Relaxed structures: Cd2Zn2SeTe3

In Cd2Zn2SeTe3, every Cd atom was replaced by Mg, Hg or Pb. Each began in the structure of Cd2Zn2SeTe3, and the atoms and the lattice relaxed within its symmetry.

Cd2Zn2SeTe3 (P-4m2), relaxed in PBEsol (VASP):
{"group": "P-4m2", "cell": {"a": 4.358, "c": 12.392}, "sites": [["Cd", "2g", 0, 0.5, 0.1395], ["Se", "1d", 0, 0, 0.5], ["Te", "1a", 0, 0, 0], ["Te", "2f", 0.5, 0.5, 0.2793], ["Zn", "2g", 0, 0.5, 0.6022]]}

Cd2Zn2SeTe3 (P-4m2), relaxed in PBEsol+D3(BJ) (GPAW):
{"group": "P-4m2", "cell": {"a": 4.296, "c": 12.213}, "sites": [["Cd", "2g", 0, 0.5, 0.1395], ["Se", "1d", 0, 0, 0.5], ["Te", "1a", 0, 0, 0], ["Te", "2f", 0.5, 0.5, 0.2792], ["Zn", "2g", 0, 0.5, 0.6021]]}

Mg2Zn2SeTe3 (P-4m2), relaxed in PBEsol (VASP):
{"group": "P-4m2", "cell": {"a": 4.322, "c": 12.422}, "sites": [["Mg", "2g", 0, 0.5, 0.138], ["Se", "1d", 0, 0, 0.5], ["Te", "1a", 0, 0, 0], ["Te", "2f", 0.5, 0.5, 0.2763], ["Zn", "2g", 0, 0.5, 0.6034]]}

Mg2Zn2SeTe3 (P-4m2), relaxed in r2SCAN (VASP):
{"group": "P-4m2", "cell": {"a": 4.353, "c": 12.419}, "sites": [["Mg", "2g", 0, 0.5, 0.1374], ["Se", "1d", 0, 0, 0.5], ["Te", "1a", 0, 0, 0], ["Te", "2f", 0.5, 0.5, 0.2747], ["Zn", "2g", 0, 0.5, 0.604]]}

Mg2Zn2SeTe3 (P-4m2), relaxed in PBEsol+D3(BJ) (GPAW):
{"group": "P-4m2", "cell": {"a": 4.262, "c": 12.276}, "sites": [["Mg", "2g", 0, 0.5, 0.1383], ["Se", "1d", 0, 0, 0.5], ["Te", "1a", 0, 0, 0], ["Te", "2f", 0.5, 0.5, 0.2767], ["Zn", "2g", 0, 0.5, 0.603]]}

Hg2Zn2SeTe3 (P-4m2), relaxed in PBEsol (VASP):
{"group": "P-4m2", "cell": {"a": 4.369, "c": 12.418}, "sites": [["Hg", "2g", 0, 0.5, 0.1401], ["Se", "1d", 0, 0, 0.5], ["Te", "1a", 0, 0, 0], ["Te", "2f", 0.5, 0.5, 0.2804], ["Zn", "2g", 0, 0.5, 0.6017]]}

Hg2Zn2SeTe3 (P-4m2), relaxed in PBEsol+D3(BJ) (GPAW):
{"group": "P-4m2", "cell": {"a": 4.312, "c": 12.252}, "sites": [["Hg", "2g", 0, 0.5, 0.1406], ["Se", "1d", 0, 0, 0.5], ["Te", "1a", 0, 0, 0], ["Te", "2f", 0.5, 0.5, 0.2814], ["Zn", "2g", 0, 0.5, 0.6011]]}

Pb2Zn2SeTe3 (P-4m2), unstable to distortion according to a learned potential, relaxed in PBEsol (VASP):
{"group": "P-4m2", "cell": {"a": 4.352, "c": 14.224}, "sites": [["Pb", "2g", 0, 0.5, 0.1526], ["Se", "1d", 0, 0, 0.5], ["Te", "1a", 0, 0, 0], ["Te", "2f", 0.5, 0.5, 0.3067], ["Zn", "2g", 0, 0.5, 0.5888]]}

Pb2Zn2SeTe3 (P-4m2), unstable to distortion according to a learned potential, relaxed in PBEsol+D3(BJ) (GPAW):
{"group": "P-4m2", "cell": {"a": 4.243, "c": 14.276}, "sites": [["Pb", "2g", 0, 0.5, 0.153], ["Se", "1d", 0, 0, 0.5], ["Te", "1a", 0, 0, 0], ["Te", "2f", 0.5, 0.5, 0.3066], ["Zn", "2g", 0, 0.5, 0.5888]]}

Pb2Zn2SeTe3 (P-4m2), held on the lattice of Cd2Zn2SeTe3, relaxed in HSE06 (VASP):
{"group": "P-4m2", "cell": {"a": 4.405, "c": 12.532}, "sites": [["Pb", "2g", 0, 0.5, 0.1565], ["Se", "1d", 0, 0, 0.5], ["Te", "1a", 0, 0, 0], ["Te", "2f", 0.5, 0.5, 0.3144], ["Zn", "2g", 0, 0.5, 0.5825]]}

Pb2Zn2SeTe3 (P-4m2), held on the lattice of Cd2Zn2SeTe3, relaxed in PBEsol (VASP):
{"group": "P-4m2", "cell": {"a": 4.358, "c": 12.392}, "sites": [["Pb", "2g", 0, 0.5, 0.1576], ["Se", "1d", 0, 0, 0.5], ["Te", "1a", 0, 0, 0], ["Te", "2f", 0.5, 0.5, 0.3161], ["Zn", "2g", 0, 0.5, 0.5816]]}

Pb2Zn2SeTe3 (P-4m2), held on the lattice of Cd2Zn2SeTe3, relaxed in r2SCAN (VASP):
{"group": "P-4m2", "cell": {"a": 4.391, "c": 12.513}, "sites": [["Pb", "2g", 0, 0.5, 0.1572], ["Se", "1d", 0, 0, 0.5], ["Te", "1a", 0, 0, 0], ["Te", "2f", 0.5, 0.5, 0.3159], ["Zn", "2g", 0, 0.5, 0.5819]]}

Pb2Zn2SeTe3 (P-4m2), held on the lattice of Cd2Zn2SeTe3, relaxed in PBEsol+D3(BJ) (GPAW):
{"group": "P-4m2", "cell": {"a": 4.296, "c": 12.213}, "sites": [["Pb", "2g", 0, 0.5, 0.1583], ["Se", "1d", 0, 0, 0.5], ["Te", "1a", 0, 0, 0], ["Te", "2f", 0.5, 0.5, 0.3168], ["Zn", "2g", 0, 0.5, 0.5809]]}
